Relaxed structures: CaF2

Films of CaF2 with (311) faces were cut to different thicknesses. Each has the bulk's composition, and bare surfaces. The in-plane lattice was held at the bulk's, and all atoms relaxed.

The (311) surface of CaF2 (Fm-3m), 4.9 Å film, relaxed in HSE06 (our DFT code):
9
Lattice="6.6964 0 0 -1.1161 3.7016 0 0 0 17.0859" pbc="T T F"
F 0.183 2.074 6.688
Ca 2.162 2.671 7.05
F 4.224 3.293 7.461
F 3.059 0.922 7.861
Ca 5.58 1.683 8.543
F 1.405 2.443 9.225
F 0.24 0.072 9.625
Ca 2.302 0.694 10.036
F 4.281 1.291 10.398

The (311) surface of CaF2 (Fm-3m), 4.9 Å film, relaxed in PBEsol (our DFT code):
9
Lattice="6.6388 0 0 -1.1065 3.6697 0 0 0 17.0859" pbc="T T F"
F 0.178 2.055 6.692
Ca 2.146 2.649 7.058
F 4.202 3.269 7.458
F 3.056 0.921 7.886
Ca 5.532 1.668 8.543
F 1.37 2.415 9.2
F 0.224 0.068 9.628
Ca 2.28 0.688 10.027
F 4.248 1.281 10.394

The (311) surface of CaF2 (Fm-3m), 4.9 Å film, relaxed in r2SCAN (our DFT code):
9
Lattice="6.6616 0 0 -1.1103 3.6824 0 0 0 17.0859" pbc="T T F"
F 0.178 2.062 6.684
Ca 2.157 2.659 7.048
F 4.219 3.281 7.454
F 3.072 0.926 7.889
Ca 5.551 1.674 8.543
F 1.369 2.421 9.197
F 0.222 0.067 9.632
Ca 2.284 0.689 10.037
F 4.264 1.285 10.402

The (311) surface of CaF2 (Fm-3m), 4.9 Å film, relaxed in r2SCAN+D4 (our DFT code):
9
Lattice="6.6484 0 0 -1.1081 3.6751 0 0 0 17.0859" pbc="T T F"
F 0.176 2.058 6.682
Ca 2.154 2.654 7.046
F 4.215 3.276 7.45
F 3.07 0.926 7.893
Ca 5.54 1.67 8.543
F 1.363 2.415 9.193
F 0.217 0.065 9.635
Ca 2.278 0.687 10.039
F 4.256 1.283 10.404

The (311) surface of CaF2 (Fm-3m), 4.9 Å film, relaxed in LDA (CP2K):
9
Lattice="6.5728 0 0 -1.0955 3.6332 0 0 0 17.0859" pbc="T T F"
F 0.171 2.033 6.704
Ca 2.134 2.625 7.05
F 4.174 3.24 7.456
F 3.061 0.923 7.918
Ca 5.477 1.651 8.543
F 1.321 2.38 9.168
F 0.208 0.063 9.63
Ca 2.248 0.678 10.036
F 4.211 1.27 10.381

The (311) surface of CaF2 (Fm-3m), 6.5 Å film, relaxed in LDA (CP2K):
12
Lattice="6.5728 0 0 -1.0955 3.6332 0 0 0 18.7202" pbc="T T F"
F 0.336 2.083 6.56
F 4.261 3.267 7.206
Ca 2.192 2.643 7.312
F 3.243 0.978 8.222
Ca 5.572 1.68 8.227
F 1.105 2.315 9.207
F 5.467 3.63 9.513
Ca 2.097 0.632 10.493
F 4.425 1.334 10.498
Ca 4.38 3.303 11.409
F 2.311 2.679 11.514
F 0.76 0.229 12.161

The (311) surface of CaF2 (Fm-3m), 8.2 Å film, relaxed in r2SCAN+D4 (our DFT code):
15
Lattice="6.6484 0 0 -1.1081 3.6751 0 0 0 20.3546" pbc="T T F"
F 0.201 2.065 6.549
Ca 2.151 2.653 7.107
F 4.261 3.289 7.442
F 3.148 0.949 8.004
Ca 5.581 1.683 8.441
F 1.11 2.339 9.031
F 0.04 0.012 9.846
Ca 2.216 0.668 10.177
F 4.393 1.324 10.508
F 2.214 2.672 11.323
Ca 4.392 3.329 11.914
F 1.284 0.387 12.35
F 5.712 1.722 12.913
Ca 1.174 2.358 13.247
F 3.123 2.946 13.806

The (311) surface of CaF2 (Fm-3m), 8.2 Å film, relaxed in LDA (CP2K):
15
Lattice="6.5728 0 0 -1.0955 3.6332 0 0 0 20.3546" pbc="T T F"
F 0.193 2.04 6.602
Ca 2.13 2.624 7.13
F 4.214 3.252 7.457
F 3.134 0.945 8.045
Ca 5.512 1.662 8.461
F 1.1 2.313 9.045
F 0.034 0.01 9.835
Ca 2.191 0.661 10.177
F 4.348 1.311 10.519
F 2.187 2.641 11.309
Ca 4.347 3.292 11.894
F 1.248 0.376 12.31
F 5.646 1.702 12.898
Ca 1.156 2.33 13.224
F 3.093 2.914 13.753

The (311) surface of CaF2 (Fm-3m), 9.8 Å film, relaxed in r2SCAN+D4 (our DFT code):
18
Lattice="6.6484 0 0 -1.1081 3.6751 0 0 0 21.9889" pbc="T T F"
F 0.266 2.085 6.558
Ca 2.187 2.664 7.193
F 4.296 3.3 7.319
F 3.193 0.963 8.067
Ca 5.608 1.691 8.334
F 1.161 2.355 9.148
F 0.04 0.012 9.688
Ca 2.194 0.661 10.338
F 4.401 1.327 10.417
F 2.247 2.682 11.572
Ca 4.455 3.348 11.651
F 1.068 0.322 12.301
F 5.488 1.655 12.841
Ca 1.04 2.318 13.655
F 3.456 3.047 13.922
F 2.352 0.709 14.67
Ca 4.462 1.345 14.796
F -0.266 1.924 15.431

The (311) surface of CaF2 (Fm-3m), 9.8 Å film, relaxed in LDA (CP2K):
18
Lattice="6.5728 0 0 -1.0955 3.6332 0 0 0 21.9889" pbc="T T F"
F 0.252 2.058 6.61
Ca 2.161 2.633 7.223
F 4.246 3.262 7.366
F 3.168 0.955 8.119
Ca 5.541 1.671 8.371
F 1.137 2.325 9.161
F 0.039 0.012 9.702
Ca 2.17 0.654 10.342
F 4.357 1.314 10.436
F 2.216 2.65 11.553
Ca 4.403 3.309 11.647
F 1.056 0.318 12.287
F 5.436 1.639 12.828
Ca 1.032 2.293 13.617
F 3.405 3.008 13.87
F 2.327 0.702 14.623
Ca 4.412 1.33 14.766
F -0.252 1.906 15.379
